Relaxed structures: Mg6HgSn

One point defect at a time was put into Mg6HgSn: Sn vacancy; Hg-on-Sn antisite; Hg vacancy. The perfect cell has 32 atoms. Its lattice was held, and the atoms relaxed.

Mg6HgSn (P4/mmm), relaxed in PBE (VASP):
{"group": "P4/mmm", "cell": {"a": 4.435, "c": 9.002}, "sites": [["Hg", "1b", 0, 0, 0.5], ["Mg", "1c", 0.5, 0.5, 0], ["Mg", "1d", 0.5, 0.5, 0.5], ["Mg", "4i", 0, 0.5, 0.2544], ["Sn", "1a", 0, 0, 0]]}

A neutral Sn vacancy in Mg6HgSn (P4/mmm), 32-atom cell, relaxed in PBE (VASP):
{"group": "I4/mmm", "cell": {"a": 8.871, "c": 18.005}, "sites": [["Hg", "4d", 0, 0.5, 0.25], ["Hg", "4e", 0, 0, 0.2485], ["Mg", "8f", 0.25, 0.25, 0.25], ["Mg", "8h", 0.2466, 0.2466, 0], ["Mg", "16n", 0, 0.2488, 0.1269], ["Mg", "16n", 0, 0.2512, 0.3728], ["Sn", "2b", 0, 0, 0.5], ["Sn", "4c", 0, 0.5, 0]]}

A neutral Hg-on-Sn antisite in Mg6HgSn (P4/mmm), 32-atom cell, relaxed in PBE (VASP):
{"group": "I4/mmm", "cell": {"a": 8.871, "c": 18.005}, "sites": [["Hg", "2a", 0, 0, 0], ["Hg", "4d", 0, 0.5, 0.25], ["Hg", "4e", 0, 0, 0.2502], ["Mg", "8f", 0.25, 0.25, 0.25], ["Mg", "8h", 0.2467, 0.2467, 0], ["Mg", "16n", 0, 0.2483, 0.1263], ["Mg", "16n", 0, 0.251, 0.3732], ["Sn", "2b", 0, 0, 0.5], ["Sn", "4c", 0, 0.5, 0]]}

A neutral Hg vacancy in Mg6HgSn (P4/mmm), 32-atom cell, relaxed in PBE (VASP):
{"group": "I4/mmm", "cell": {"a": 8.871, "c": 18.005}, "sites": [["Hg", "2b", 0, 0, 0.5], ["Hg", "4c", 0, 0.5, 0], ["Mg", "8f", 0.25, 0.25, 0.25], ["Mg", "8h", 0.2469, 0.2469, 0.5], ["Mg", "16n", 0, 0.2493, 0.3764], ["Mg", "16n", 0, 0.2515, 0.1219], ["Sn", "4d", 0, 0.5, 0.25], ["Sn", "4e", 0, 0, 0.2468]]}
